Relaxed structures: TiCu4

Films of TiCu4 with (100) faces were cut to different thicknesses. Each has the bulk's composition, and bare surfaces. The in-plane lattice was held at the bulk's, and all atoms relaxed.

TiCu4 (Pnma), relaxed in r2SCAN:
{"group": "Pnma", "cell": {"a": 4.475, "b": 4.299, "c": 12.822}, "sites": [["Cu", "4c", 0.1527, 0.25, 0.7005], ["Cu", "4c", 0.1599, 0.25, 0.4971], ["Cu", "4c", 0.1748, 0.25, 0.298], ["Cu", "4c", 0.1813, 0.25, 0.1049], ["Ti", "4c", 0.1532, 0.25, 0.9032]]}

TiCu4 (Pnma), relaxed in PBEsol:
{"group": "Pnma", "cell": {"a": 4.452, "b": 4.279, "c": 12.768}, "sites": [["Cu", "4c", 0.1539, 0.25, 0.7005], ["Cu", "4c", 0.1608, 0.25, 0.4972], ["Cu", "4c", 0.1747, 0.25, 0.2982], ["Cu", "4c", 0.18, 0.25, 0.1046], ["Ti", "4c", 0.1544, 0.25, 0.9031]]}

TiCu4 (Pnma), relaxed in r2SCAN+D3(BJ):
{"group": "Pnma", "cell": {"a": 4.44, "b": 4.263, "c": 12.73}, "sites": [["Cu", "4c", 0.1531, 0.25, 0.7005], ["Cu", "4c", 0.1603, 0.25, 0.4971], ["Cu", "4c", 0.1747, 0.25, 0.2979], ["Cu", "4c", 0.1815, 0.25, 0.1049], ["Ti", "4c", 0.1536, 0.25, 0.903]]}

The (100) surface of TiCu4 (Pnma), 4.5 Å film, relaxed in r2SCAN:
20
Lattice="4.2985 0 0 0 12.8221 0 0 0 16.0818" pbc="T T F"
Cu 1.075 6.402 6.515
Cu 3.224 12.813 6.515
Cu 3.224 2.608 6.639
Cu 1.075 9.019 6.639
Cu 1.075 3.837 6.916
Cu 3.224 10.248 6.916
Cu 1.075 1.34 6.98
Cu 3.224 7.752 6.98
Ti 3.224 5.229 7.435
Ti 1.075 11.64 7.435
Ti 3.224 1.182 8.647
Ti 1.075 7.593 8.647
Cu 1.075 5.071 9.102
Cu 3.224 11.482 9.102
Cu 1.075 2.574 9.166
Cu 3.224 8.985 9.166
Cu 3.224 3.803 9.443
Cu 1.075 10.214 9.443
Cu 1.075 0.009 9.567
Cu 3.224 6.42 9.567

The (100) surface of TiCu4 (Pnma), 4.5 Å film, relaxed in PBEsol:
20
Lattice="4.2786 0 0 0 12.7679 0 0 0 16.0818" pbc="T T F"
Cu 1.07 6.363 6.537
Cu 3.209 12.747 6.537
Cu 3.209 2.589 6.639
Cu 1.07 8.973 6.639
Cu 1.07 3.813 6.922
Cu 3.209 10.197 6.922
Cu 1.07 1.322 6.994
Cu 3.209 7.706 6.994
Ti 3.209 5.193 7.431
Ti 1.07 11.577 7.431
Ti 3.209 1.191 8.651
Ti 1.07 7.575 8.651
Cu 1.07 5.061 9.088
Cu 3.209 11.445 9.088
Cu 1.07 2.571 9.16
Cu 3.209 8.955 9.16
Cu 3.209 3.795 9.443
Cu 1.07 10.178 9.443
Cu 1.07 0.021 9.545
Cu 3.209 6.405 9.545

The (100) surface of TiCu4 (Pnma), 4.5 Å film, relaxed in r2SCAN+D3(BJ):
20
Lattice="4.2629 0 0 0 12.7295 0 0 0 16.0818" pbc="T T F"
Cu 3.197 2.525 6.511
Cu 1.066 6.287 6.538
Cu 1.066 8.89 6.511
Cu 3.197 12.651 6.538
Cu 1.066 3.751 6.908
Cu 3.197 10.116 6.908
Cu 1.066 1.278 6.978
Cu 3.197 7.643 6.978
Ti 3.197 5.105 7.469
Ti 1.066 11.469 7.469
Ti 3.197 1.26 8.613
Ti 1.066 7.625 8.613
Cu 1.066 5.087 9.103
Cu 3.197 11.451 9.103
Cu 1.066 2.614 9.174
Cu 3.197 8.978 9.174
Cu 1.066 0.078 9.543
Cu 3.197 6.443 9.543
Cu 3.197 3.84 9.571
Cu 1.066 10.204 9.571

The (100) surface of TiCu4 (Pnma), 6.7 Å film, relaxed in r2SCAN:
30
Lattice="4.2985 0 0 0 12.8221 0 0 0 18.3081" pbc="T T F"
Cu 1.075 6.394 6.541
Cu 1.075 8.915 6.565
Ti 1.075 11.569 6.583
Cu 1.075 1.391 6.765
Cu 1.075 3.865 6.868
Cu 3.224 0.047 7.141
Cu 3.224 10.222 7.055
Cu 3.224 7.743 7.151
Cu 3.224 2.552 7.316
Ti 3.224 5.219 7.405
Cu 1.075 0.013 8.743
Ti 1.075 7.589 8.687
Cu 1.075 10.217 8.728
Cu 1.075 2.581 8.938
Cu 1.075 5.072 9.073
Cu 3.224 11.483 9.235
Cu 3.224 8.992 9.37
Ti 3.224 1.178 9.621
Cu 3.224 3.806 9.58
Cu 3.224 6.424 9.565
Ti 1.075 11.63 10.903
Cu 1.075 8.963 10.992
Cu 1.075 1.332 11.157
Cu 1.075 6.458 11.167
Cu 1.075 3.811 11.253
Cu 3.224 10.276 11.44
Cu 3.224 7.802 11.544
Cu 3.224 2.504 11.743
Ti 3.224 5.158 11.725
Cu 3.224 12.805 11.767

The (100) surface of TiCu4 (Pnma), 6.7 Å film, relaxed in PBEsol:
30
Lattice="4.2786 0 0 0 12.7679 0 0 0 18.3081" pbc="T T F"
Cu 1.07 6.37 6.568
Cu 1.07 8.884 6.588
Ti 1.07 11.517 6.6
Cu 1.07 1.373 6.769
Cu 1.07 3.846 6.853
Cu 3.209 10.183 7.088
Cu 3.209 0.039 7.161
Cu 3.209 7.709 7.175
Cu 3.209 2.54 7.312
Ti 3.209 5.189 7.389
Ti 1.07 7.568 8.704
Cu 1.07 10.182 8.744
Cu 1.07 0.009 8.758
Cu 1.07 2.572 8.925
Cu 1.07 5.057 9.045
Cu 3.209 11.441 9.263
Cu 3.209 8.956 9.383
Ti 3.209 1.185 9.604
Cu 3.209 3.798 9.564
Cu 3.209 6.393 9.55
Ti 1.07 11.573 10.919
Cu 1.07 8.924 10.996
Cu 1.07 1.325 11.133
Cu 1.07 6.423 11.147
Cu 1.07 3.799 11.22
Cu 3.209 7.757 11.539
Cu 3.209 10.229 11.455
Cu 3.209 2.5 11.72
Ti 3.209 5.133 11.708
Cu 3.209 12.754 11.74

The (100) surface of TiCu4 (Pnma), 6.7 Å film, relaxed in r2SCAN+D3(BJ):
30
Lattice="4.2629 0 0 0 12.7295 0 0 0 18.3081" pbc="T T F"
Cu 1.066 6.346 6.519
Cu 1.066 8.854 6.544
Ti 1.066 11.49 6.558
Cu 1.066 1.384 6.748
Cu 1.066 3.838 6.86
Cu 3.197 0.048 7.148
Cu 3.197 7.69 7.144
Cu 3.197 10.15 7.056
Cu 3.197 2.533 7.337
Ti 3.197 5.18 7.415
Cu 1.066 0.013 8.73
Ti 1.066 7.529 8.666
Cu 1.066 10.143 8.707
Cu 1.066 2.558 8.931
Cu 1.066 5.031 9.074
Cu 3.197 11.395 9.234
Cu 3.197 8.923 9.377
Ti 3.197 1.164 9.642
Cu 3.197 3.779 9.601
Cu 3.197 6.378 9.578
Ti 1.066 11.544 10.893
Cu 1.066 8.897 10.971
Cu 1.066 1.325 11.164
Cu 1.066 6.413 11.16
Cu 1.066 3.785 11.252
Cu 3.197 10.203 11.448
Cu 3.197 7.749 11.56
Cu 3.197 2.489 11.764
Ti 3.197 5.126 11.75
Cu 3.197 12.711 11.789

The (100) surface of TiCu4 (Pnma), 8.9 Å film, relaxed in r2SCAN:
40
Lattice="4.2985 0 0 0 12.8221 0 0 0 20.5344" pbc="T T F"
Cu 1.075 6.424 6.522
Cu 1.075 8.964 6.581
Ti 1.075 11.609 6.589
Cu 1.075 1.389 6.802
Cu 1.075 3.862 6.785
Cu 3.224 0.025 7.228
Cu 3.224 7.78 7.16
Cu 3.224 10.268 7.155
Cu 3.224 2.574 7.276
Ti 3.224 5.225 7.317
Ti 1.075 7.63 8.676
Cu 1.075 10.257 8.738
Cu 1.075 0.008 8.79
Cu 1.075 2.603 8.908
Cu 1.075 5.085 8.929
Cu 3.224 9.011 9.44
Cu 3.224 11.5 9.419
Cu 3.224 6.435 9.521
Ti 3.224 1.257 9.558
Cu 3.224 3.854 9.565
Cu 1.075 6.387 11.013
Cu 1.075 8.968 10.969
Ti 1.075 11.565 10.976
Cu 1.075 1.322 11.115
Cu 1.075 3.811 11.094
Cu 3.224 7.737 11.605
Cu 3.224 10.219 11.626
Cu 3.224 12.814 11.745
Cu 3.224 2.565 11.796
Ti 3.224 5.192 11.858
Ti 1.075 7.597 13.218
Cu 1.075 10.248 13.259
Cu 1.075 12.797 13.306
Cu 1.075 2.554 13.379
Cu 1.075 5.042 13.374
Cu 3.224 8.96 13.75
Cu 3.224 11.433 13.732
Ti 3.224 1.213 13.945
Cu 3.224 3.859 13.953
Cu 3.224 6.398 14.012

The (100) surface of TiCu4 (Pnma), 8.9 Å film, relaxed in PBEsol:
40
Lattice="4.2786 0 0 0 12.7679 0 0 0 20.5344" pbc="T T F"
Cu 1.07 6.394 6.55
Cu 1.07 8.926 6.602
Ti 1.07 11.553 6.608
Cu 1.07 1.373 6.807
Cu 1.07 3.843 6.792
Cu 3.209 0.02 7.244
Cu 3.209 7.74 7.182
Cu 3.209 10.221 7.182
Cu 3.209 2.559 7.286
Ti 3.209 5.196 7.324
Ti 1.07 7.601 8.694
Cu 1.07 0.005 8.8
Cu 1.07 10.214 8.753
Cu 1.07 2.588 8.909
Cu 1.07 5.067 8.927
Cu 3.209 8.969 9.45
Cu 3.209 11.454 9.432
Cu 3.209 6.406 9.52
Ti 3.209 1.254 9.555
Cu 3.209 3.837 9.561
Cu 1.07 6.362 11.015
Cu 1.07 8.931 10.973
Ti 1.07 11.514 10.98
Cu 1.07 1.314 11.102
Cu 1.07 3.799 11.085
Cu 3.209 7.701 11.607
Cu 3.209 10.18 11.625
Cu 3.209 12.763 11.735
Cu 3.209 2.554 11.782
Ti 3.209 5.166 11.84
Ti 1.07 7.572 13.21
Cu 1.07 10.208 13.248
Cu 1.07 12.748 13.29
Cu 1.07 2.546 13.352
Cu 1.07 5.028 13.352
Cu 3.209 8.925 13.742
Cu 3.209 11.394 13.727
Ti 3.209 1.215 13.927
Cu 3.209 3.842 13.932
Cu 3.209 6.374 13.984

The (100) surface of TiCu4 (Pnma), 8.9 Å film, relaxed in r2SCAN+D3(BJ):
40
Lattice="4.2629 0 0 0 12.7295 0 0 0 20.5344" pbc="T T F"
Cu 1.066 6.378 6.517
Cu 1.066 8.901 6.577
Ti 1.066 11.528 6.577
Cu 1.066 1.38 6.793
Cu 1.066 3.835 6.777
Cu 3.197 0.027 7.24
Cu 3.197 7.726 7.165
Cu 3.197 10.194 7.168
Cu 3.197 2.555 7.293
Ti 3.197 5.185 7.326
Ti 1.066 7.575 8.674
Cu 1.066 10.185 8.733
Cu 1.066 0.009 8.784
Cu 1.066 2.583 8.902
Cu 1.066 5.046 8.931
Cu 3.197 8.947 9.448
Cu 3.197 11.416 9.425
Cu 3.197 6.388 9.528
Ti 3.197 1.247 9.571
Cu 3.197 3.826 9.577
Cu 1.066 6.341 11.007
Cu 1.066 8.903 10.958
Ti 1.066 11.482 10.963
Cu 1.066 1.313 11.11
Cu 1.066 3.783 11.086
Cu 3.197 7.684 11.603
Cu 3.197 10.147 11.632
Cu 3.197 2.544 11.801
Cu 3.197 12.72 11.75
Ti 3.197 5.155 11.86
Ti 1.066 7.544 13.208
Cu 1.066 10.175 13.242
Cu 1.066 12.703 13.294
Cu 1.066 2.535 13.366
Cu 1.066 5.004 13.369
Cu 3.197 11.349 13.742
Cu 3.197 8.895 13.758
Ti 3.197 1.202 13.957
Cu 3.197 3.829 13.957
Cu 3.197 6.352 14.018
